Relaxed structures from a DFT study of 3C-SiC (F-43m) with Bi on 0.926% of the C sites (4.5×10²⁰ cm⁻³); periodic array of neutral dopants, at the undoped r2SCAN lattice

They can include metastable forms, forms that only their symmetry keeps from distorting, and reference structures, such as a clean host or a free molecule. Many lattices were held, and may come from another functional.

A doped cell (1 Bi, 107 C and 108 Si atoms), relaxed in r2SCAN on the undoped crystal's lattice:
216
Lattice="13.07 0 0 0 13.07 0 0 0 13.07" pbc="T T T"
Si 4.382 0.006 0.006
Si 8.707 0.005 0.005
Si 2.184 2.204 0.006
Si 6.544 2.187 0.004
Si 10.833 2.237 0.006
Si 4.365 4.365 0.004
Si 8.699 4.371 0.004
Si 13.065 4.363 0.005
Si 2.184 6.529 0.005
Si 6.549 6.521 0.004
Si 10.883 6.526 0.004
Si 4.415 8.655 0.006
Si 8.705 8.705 0.004
Si 13.064 8.688 0.006
Si 6.541 10.887 0.005
Si 10.866 10.886 0.006
Si 12.802 0.268 0.268
Si 2.446 10.624 0.268
C 5.455 1.095 1.095
C 9.787 1.1 1.1
C 3.274 3.277 1.095
C 7.623 3.274 1.095
C 11.97 3.283 1.1
C 1.089 5.446 1.093
C 5.452 5.445 1.095
C 9.796 5.447 1.095
C 3.278 7.609 1.1
C 7.625 7.618 1.095
C 11.975 7.615 1.095
C 5.461 9.792 1.1
C 9.793 9.796 1.095
C 7.624 11.981 1.093
C 1.09 1.169 1.169
C 1.089 9.723 1.169
C 3.347 11.981 1.169
C 11.901 11.98 1.169
Si 2.184 0.006 2.204
Si 6.544 0.004 2.187
Si 10.833 0.006 2.237
Si 4.36 2.182 2.182
Si 8.703 2.188 2.188
Si 13.064 2.237 2.237
Si 2.183 4.365 2.187
Si 6.536 4.358 2.184
Si 10.882 4.367 2.188
Si 4.367 6.525 2.188
Si 8.712 6.534 2.184
Si 13.066 6.526 2.187
Si 2.184 8.655 2.237
Si 6.545 8.703 2.188
Si 10.888 8.71 2.182
Si 4.415 10.886 2.237
Si 8.705 10.887 2.187
Si 13.064 10.886 2.204
C 3.274 1.095 3.277
C 7.623 1.095 3.274
C 11.97 1.1 3.283
C 1.093 3.299 3.299
C 5.448 3.269 3.269
C 9.798 3.272 3.272
C 3.273 5.445 3.274
C 7.624 5.446 3.271
C 11.975 5.447 3.274
C 1.085 7.592 3.299
C 5.451 7.619 3.272
C 9.801 7.622 3.269
C 3.278 9.792 3.283
C 7.625 9.797 3.274
C 11.975 9.796 3.277
C 1.089 11.981 3.273
C 5.478 11.985 3.299
C 9.771 11.977 3.299
Si 4.365 0.004 4.365
Si 8.699 0.004 4.371
Si 13.065 0.005 4.363
Si 2.183 2.187 4.365
Si 6.536 2.184 4.358
Si 10.882 2.188 4.367
Si 4.362 4.358 4.358
Si 8.71 4.36 4.36
Si 13.066 4.371 4.371
Si 2.182 6.521 4.371
Si 6.538 6.532 4.36
Si 10.886 6.534 4.358
Si 4.367 8.703 4.367
Si 8.712 8.708 4.358
Si 13.066 8.705 4.365
Si 2.184 10.887 4.363
Si 6.549 10.888 4.371
Si 10.883 10.887 4.365
C 1.089 1.093 5.446
C 5.452 1.095 5.445
C 9.796 1.095 5.447
C 3.273 3.274 5.445
C 7.624 3.271 5.446
C 11.975 3.274 5.447
C 1.089 5.446 5.446
C 5.449 5.446 5.446
C 9.799 5.446 5.446
C 3.273 7.618 5.447
C 7.624 7.621 5.446
C 11.975 7.618 5.445
C 1.089 9.799 5.446
C 5.452 9.797 5.447
C 9.796 9.797 5.445
C 3.272 11.981 5.446
C 7.624 11.981 5.446
C 11.977 11.981 5.446
Si 2.184 0.005 6.529
Si 6.549 0.004 6.521
Si 10.883 0.004 6.526
Si 4.367 2.188 6.525
Si 8.712 2.184 6.534
Si 13.066 2.187 6.526
Si 2.182 4.371 6.521
Si 6.538 4.36 6.532
Si 10.886 4.358 6.534
Si 4.362 6.534 6.534
Si 8.71 6.532 6.532
Si 13.066 6.521 6.521
Si 2.183 8.705 6.526
Si 6.536 8.708 6.534
Si 10.882 8.703 6.525
Si 4.365 10.887 6.526
Si 8.699 10.888 6.521
Si 13.065 10.887 6.529
C 3.278 1.1 7.609
C 7.625 1.095 7.618
C 11.975 1.095 7.615
C 1.085 3.299 7.592
C 5.451 3.272 7.619
C 9.801 3.269 7.622
C 3.273 5.447 7.618
C 7.624 5.446 7.621
C 11.975 5.445 7.618
C 1.093 7.592 7.592
C 5.448 7.622 7.622
C 9.798 7.619 7.619
C 3.274 9.796 7.615
C 7.623 9.797 7.618
C 11.97 9.792 7.609
C 1.089 11.981 7.618
C 5.478 11.977 7.592
C 9.771 11.985 7.592
Si 4.415 0.006 8.655
Si 8.705 0.004 8.705
Si 13.064 0.006 8.688
Si 2.184 2.237 8.655
Si 6.545 2.188 8.703
Si 10.888 2.182 8.71
Si 4.367 4.367 8.703
Si 8.712 4.358 8.708
Si 13.066 4.365 8.705
Si 2.183 6.526 8.705
Si 6.536 6.534 8.708
Si 10.882 6.525 8.703
Si 4.36 8.71 8.71
Si 8.703 8.703 8.703
Si 13.064 8.655 8.655
Si 2.184 10.886 8.688
Si 6.544 10.887 8.705
Si 10.833 10.886 8.655
C 1.089 1.169 9.723
C 1.09 9.723 9.723
C 3.347 11.98 9.723
C 11.901 11.981 9.723
C 5.461 1.1 9.792
C 9.793 1.095 9.796
C 3.278 3.283 9.792
C 7.625 3.274 9.797
C 11.975 3.277 9.796
C 1.089 5.446 9.799
C 5.452 5.447 9.797
C 9.796 5.445 9.797
C 3.274 7.615 9.796
C 7.623 7.618 9.797
C 11.97 7.609 9.792
C 5.455 9.796 9.796
C 9.787 9.792 9.792
C 7.624 11.981 9.799
Si 2.446 0.268 10.624
Si 12.802 10.624 10.624
Si 6.541 0.005 10.887
Si 10.866 0.006 10.886
Si 4.415 2.237 10.886
Si 8.705 2.187 10.887
Si 13.064 2.204 10.886
Si 2.184 4.363 10.887
Si 6.549 4.371 10.888
Si 10.883 4.365 10.887
Si 4.365 6.526 10.887
Si 8.699 6.521 10.888
Si 13.065 6.529 10.887
Si 2.184 8.688 10.886
Si 6.544 8.705 10.887
Si 10.833 8.655 10.886
Si 4.382 10.886 10.886
Si 8.707 10.887 10.887
C 7.624 1.093 11.981
C 3.347 1.169 11.981
C 11.901 1.169 11.98
C 1.089 3.273 11.981
C 5.478 3.299 11.985
C 9.771 3.299 11.977
C 3.272 5.446 11.981
C 7.624 5.446 11.981
C 11.977 5.446 11.981
C 1.089 7.618 11.981
C 5.478 7.592 11.977
C 9.771 7.592 11.985
C 3.347 9.723 11.98
C 11.901 9.723 11.981
C 7.624 9.799 11.981
Bi 1.089 11.981 11.981
C 5.452 11.981 11.981
C 9.797 11.981 11.981
